Relaxed structures: Li3P

Superlattices of Li3P and Li3As were built with (0001) interfaces. Each has n planes of P and then n of As, and n was varied. Each stands free: its atoms and lattice relaxed, so the two kinds of layer share one in-plane lattice. The two pure crystals are given unstrained, in the same structure.

Li6AsP (P-6m2), 1 + 1 superlattice, relaxed in PBEsol (VASP):
{"group": "P-6m2", "cell": {"a": 4.266, "c": 7.617}, "sites": [["As", "1a", 0, 0, 0], ["Li", "1e", "2/3", "1/3", 0], ["Li", "1f", "2/3", "1/3", 0.5], ["Li", "2g", 0, 0, 0.3377], ["Li", "2h", "1/3", "2/3", 0.1692], ["P", "1d", "1/3", "2/3", 0.5]]}

Li6AsP (P-6m2), 1 + 1 superlattice, relaxed in r2SCAN (VASP):
{"group": "P-6m2", "cell": {"a": 4.281, "c": 7.648}, "sites": [["As", "1a", 0, 0, 0], ["Li", "1e", "2/3", "1/3", 0], ["Li", "1f", "2/3", "1/3", 0.5], ["Li", "2g", 0, 0, 0.3373], ["Li", "2h", "1/3", "2/3", 0.1677], ["P", "1d", "1/3", "2/3", 0.5]]}

Li6AsP (P-3m1), 2 + 2 superlattice, relaxed in r2SCAN (VASP):
{"group": "P-3m1", "cell": {"a": 4.282, "c": 15.305}, "sites": [["As", "2d", "1/3", "2/3", 0.8733], ["Li", "2c", 0, 0, 0.1265], ["Li", "2c", 0, 0, 0.3765], ["Li", "2d", "1/3", "2/3", 0.0434], ["Li", "2d", "1/3", "2/3", 0.2115], ["Li", "2d", "1/3", "2/3", 0.5415], ["Li", "2d", "1/3", "2/3", 0.704], ["P", "2d", "1/3", "2/3", 0.3767]]}
